Relaxed structures: MnNiAl

A uniaxial stress strained MnNiAl along [1-100]. Positive strain is tensile. The atoms and the rest of the lattice relaxed, so that the only stress is the imposed one.

MnNiAl (P63/mmc), -1% uniaxial strain along [1-100], spin-polarized, relaxed in PBE (VASP):
{"group": "Cmcm", "cell": {"a": 4.15, "b": 7.09, "c": 5.142}, "sites": [["Al", "4c", 0, 0.3336, 0.25], ["Mn", "4a", 0, 0, 0], ["Ni", "4c", 0, 0.332, 0.75]]}

MnNiAl (P63/mmc), +1% uniaxial strain along [1-100], spin-polarized, relaxed in PBE (VASP):
{"group": "Cmcm", "cell": {"a": 4.119, "b": 7.233, "c": 5.126}, "sites": [["Al", "4c", 0, 0.333, 0.75], ["Mn", "4a", 0, 0, 0], ["Ni", "4c", 0, 0.3348, 0.25]]}

MnNiAl (P63/mmc), +2% uniaxial strain along [1-100], spin-polarized, relaxed in PBE (VASP):
{"group": "Cmcm", "cell": {"a": 4.103, "b": 7.305, "c": 5.119}, "sites": [["Al", "4c", 0, 0.3325, 0.75], ["Mn", "4a", 0, 0, 0], ["Ni", "4c", 0, 0.3364, 0.25]]}

MnNiAl (P63/mmc), +2% uniaxial strain along [1-100], other dimensions held, spin-polarized, relaxed in PBE (VASP):
{"group": "Cmcm", "cell": {"a": 4.135, "b": 7.305, "c": 5.134}, "sites": [["Al", "4c", 0, 0.3327, 0.75], ["Mn", "4a", 0, 0, 0], ["Ni", "4c", 0, 0.3356, 0.25]]}
